Relaxed structures: MgNi4Sb

In MgNi4Sb, every Mg atom was replaced by Li, Al or Sc. Each began in the structure of MgNi4Sb, and the atoms and the lattice relaxed within its symmetry.

MgNi4Sb (F-43m), relaxed in LDA (VASP):
{"group": "F-43m", "cell": {"a": 6.726}, "sites": [["Mg", "4a", 0, 0, 0], ["Ni", "16e", 0.1252, 0.1252, 0.6252], ["Sb", "4c", 0.25, 0.25, 0.25]]}

MgNi4Sb (F-43m), relaxed in r2SCAN+rVV10 (our DFT code):
{"group": "F-43m", "cell": {"a": 6.784}, "sites": [["Mg", "4a", 0, 0, 0], ["Ni", "16e", 0.1251, 0.1251, 0.6251], ["Sb", "4c", 0.25, 0.25, 0.25]]}

LiNi4Sb (F-43m), relaxed in PBEsol (our DFT code):
{"group": "F-43m", "cell": {"a": 6.701}, "sites": [["Li", "4a", 0, 0, 0], ["Ni", "16e", 0.1252, 0.1252, 0.6252], ["Sb", "4c", 0.25, 0.25, 0.25]]}

LiNi4Sb (F-43m), relaxed in LDA (VASP):
{"group": "F-43m", "cell": {"a": 6.632}, "sites": [["Li", "4a", 0, 0, 0], ["Ni", "16e", 0.1252, 0.1252, 0.6252], ["Sb", "4c", 0.25, 0.25, 0.25]]}

LiNi4Sb (F-43m), relaxed in r2SCAN+rVV10 (our DFT code):
{"group": "F-43m", "cell": {"a": 6.694}, "sites": [["Li", "4a", 0, 0, 0], ["Ni", "16e", 0.1251, 0.1251, 0.6251], ["Sb", "4c", 0.25, 0.25, 0.25]]}

AlNi4Sb (F-43m), unstable to distortion according to a learned potential, relaxed in PBEsol (our DFT code):
{"group": "F-43m", "cell": {"a": 6.73}, "sites": [["Al", "4a", 0, 0, 0], ["Ni", "16e", 0.1256, 0.1256, 0.6256], ["Sb", "4c", 0.25, 0.25, 0.25]]}

AlNi4Sb (F-43m), unstable to distortion according to a learned potential, relaxed in LDA (VASP):
{"group": "F-43m", "cell": {"a": 6.671}, "sites": [["Al", "4a", 0, 0, 0], ["Ni", "16e", 0.1256, 0.1256, 0.6256], ["Sb", "4c", 0.25, 0.25, 0.25]]}

AlNi4Sb (F-43m), unstable to distortion according to a learned potential, relaxed in r2SCAN+rVV10 (our DFT code):
{"group": "F-43m", "cell": {"a": 6.715}, "sites": [["Al", "4a", 0, 0, 0], ["Ni", "16e", 0.1256, 0.1256, 0.6256], ["Sb", "4c", 0.25, 0.25, 0.25]]}

ScNi4Sb (F-43m), relaxed in PBEsol (our DFT code):
{"group": "F-43m", "cell": {"a": 6.816}, "sites": [["Ni", "16e", 0.1255, 0.1255, 0.6255], ["Sb", "4c", 0.25, 0.25, 0.25], ["Sc", "4a", 0, 0, 0]]}

ScNi4Sb (F-43m), relaxed in LDA (VASP):
{"group": "F-43m", "cell": {"a": 6.751}, "sites": [["Ni", "16e", 0.1255, 0.1255, 0.6255], ["Sb", "4c", 0.25, 0.25, 0.25], ["Sc", "4a", 0, 0, 0]]}

ScNi4Sb (F-43m), relaxed in r2SCAN+rVV10 (our DFT code):
{"group": "F-43m", "cell": {"a": 6.82}, "sites": [["Ni", "16e", 0.1254, 0.1254, 0.6254], ["Sb", "4c", 0.25, 0.25, 0.25], ["Sc", "4a", 0, 0, 0]]}

AlNi4Sb (F-43m), held on the lattice of MgNi4Sb, relaxed in r2SCAN (our DFT code):
{"group": "F-43m", "cell": {"a": 6.807}, "sites": [["Al", "4a", 0, 0, 0], ["Ni", "16e", 0.1256, 0.1256, 0.6256], ["Sb", "4c", 0.25, 0.25, 0.25]]}

AlNi4Sb (F-43m), held on the lattice of MgNi4Sb, relaxed in PBEsol (our DFT code):
{"group": "F-43m", "cell": {"a": 6.794}, "sites": [["Al", "4a", 0, 0, 0], ["Ni", "16e", 0.1256, 0.1256, 0.6256], ["Sb", "4c", 0.25, 0.25, 0.25]]}

AlNi4Sb (F-43m), held on the lattice of MgNi4Sb, relaxed in LDA (VASP):
{"group": "F-43m", "cell": {"a": 6.727}, "sites": [["Al", "4a", 0, 0, 0], ["Ni", "16e", 0.1256, 0.1256, 0.6256], ["Sb", "4c", 0.25, 0.25, 0.25]]}

AlNi4Sb (F-43m), held on the lattice of MgNi4Sb, relaxed in r2SCAN+rVV10 (our DFT code):
{"group": "F-43m", "cell": {"a": 6.784}, "sites": [["Al", "4a", 0, 0, 0], ["Ni", "16e", 0.1256, 0.1256, 0.6256], ["Sb", "4c", 0.25, 0.25, 0.25]]}
